Relaxed structures: SnGeO2

One point defect at a time was put into SnGeO2: O vacancy (next to 4 Ge); Ge vacancy; Sn-on-Ge antisite. The perfect cell has 32 atoms. Its lattice was held, and the atoms relaxed.

A neutral O vacancy (next to 4 Ge) in SnGeO2 (P4/nmm), 32-atom cell, relaxed in r2SCAN+rVV10 (VASP):
{"group": "P-4m2", "cell": {"a": 7.363, "c": 9.068}, "sites": [["Ge", "4j", 0, 0.2536, 0.8965], ["Ge", "4k", 0.2545, 0.5, 0.1105], ["O", "1b", 0.5, 0.5, 0], ["O", "1c", 0.5, 0.5, 0.5], ["O", "1d", 0, 0, 0.5], ["O", "2g", 0, 0.5, 0.0004], ["O", "2g", 0, 0.5, 0.4979], ["O", "4h", 0.2574, 0.2574, 0], ["O", "4i", 0.2501, 0.2501, 0.5], ["Sn", "4j", 0, 0.2497, 0.3674], ["Sn", "4k", 0.2483, 0.5, 0.6313]]}

A neutral Ge vacancy in SnGeO2 (P4/nmm), 32-atom cell, relaxed in r2SCAN+rVV10 (VASP):
{"group": "P4mm", "cell": {"a": 7.363, "c": 9.068}, "sites": [["Ge", "1b", 0.5, 0.5, 0.8956], ["Ge", "2c", 0, 0.5, 0.896], ["Ge", "4d", 0.2429, 0.2429, 0.0997], ["O", "4e", 0, 0.2496, 0.504], ["O", "4e", 0, 0.28, 0.0079], ["O", "4f", 0.2506, 0.5, 0.5002], ["O", "4f", 0.2612, 0.5, 0.9901], ["Sn", "1a", 0, 0, 0.3727], ["Sn", "1b", 0.5, 0.5, 0.3659], ["Sn", "2c", 0, 0.5, 0.3699], ["Sn", "4d", 0.253, 0.253, 0.6333]]}

A neutral Ge vacancy in SnGeO2 (P4/nmm), 32-atom cell, relaxed in rev-vdW-DF2 (VASP):
{"group": "P4mm", "cell": {"a": 7.459, "c": 9.223}, "sites": [["Ge", "1b", 0.5, 0.5, 0.8976], ["Ge", "2c", 0, 0.5, 0.8967], ["Ge", "4d", 0.2431, 0.2431, 0.0991], ["O", "4e", 0, 0.2498, 0.5045], ["O", "4e", 0, 0.281, 0.0079], ["O", "4f", 0.2507, 0.5, 0.4997], ["O", "4f", 0.2619, 0.5, 0.9897], ["Sn", "1a", 0, 0, 0.3748], ["Sn", "1b", 0.5, 0.5, 0.3671], ["Sn", "2c", 0, 0.5, 0.3712], ["Sn", "4d", 0.2532, 0.2532, 0.6321]]}

A neutral Ge vacancy in SnGeO2 (P4/nmm), 32-atom cell, relaxed in LDA (CP2K):
{"group": "P4mm", "cell": {"a": 7.319, "c": 8.904}, "sites": [["Ge", "1b", 0.5, 0.5, 0.8959], ["Ge", "2c", 0, 0.5, 0.8949], ["Ge", "4d", 0.2427, 0.2427, 0.1016], ["O", "4e", 0, 0.2497, 0.5048], ["O", "4e", 0, 0.2811, 0.0081], ["O", "4f", 0.2509, 0.5, 0.4986], ["O", "4f", 0.2616, 0.5, 0.9906], ["Sn", "1a", 0, 0, 0.3727], ["Sn", "1b", 0.5, 0.5, 0.3623], ["Sn", "2c", 0, 0.5, 0.3679], ["Sn", "4d", 0.2542, 0.2542, 0.634]]}

A neutral Sn-on-Ge antisite in SnGeO2 (P4/nmm), 32-atom cell, relaxed in r2SCAN+rVV10 (VASP):
{"group": "P4mm", "cell": {"a": 7.363, "c": 9.068}, "sites": [["Ge", "1b", 0.5, 0.5, 0.8915], ["Ge", "2c", 0, 0.5, 0.8953], ["Ge", "4d", 0.253, 0.253, 0.1108], ["O", "4e", 0, 0.2504, 0.4988], ["O", "4e", 0, 0.2582, 0.0054], ["O", "4f", 0.2504, 0.5, 0.4984], ["O", "4f", 0.2533, 0.5, 0.0008], ["Sn", "1a", 0, 0, 0.3675], ["Sn", "1a", 0, 0, 0.8747], ["Sn", "1b", 0.5, 0.5, 0.3667], ["Sn", "2c", 0, 0.5, 0.367], ["Sn", "4d", 0.2508, 0.2508, 0.6296]]}

A neutral Sn-on-Ge antisite in SnGeO2 (P4/nmm), 32-atom cell, relaxed in LDA (CP2K):
{"group": "P4mm", "cell": {"a": 7.319, "c": 8.904}, "sites": [["Ge", "1b", 0.5, 0.5, 0.8898], ["Ge", "2c", 0, 0.5, 0.8937], ["Ge", "4d", 0.253, 0.253, 0.1118], ["O", "4e", 0, 0.2503, 0.4988], ["O", "4e", 0, 0.2583, 0.0056], ["O", "4f", 0.2504, 0.5, 0.4989], ["O", "4f", 0.2533, 0.5, 0.0003], ["Sn", "1a", 0, 0, 0.366], ["Sn", "1a", 0, 0, 0.8736], ["Sn", "1b", 0.5, 0.5, 0.3656], ["Sn", "2c", 0, 0.5, 0.3658], ["Sn", "4d", 0.2507, 0.2507, 0.6311]]}
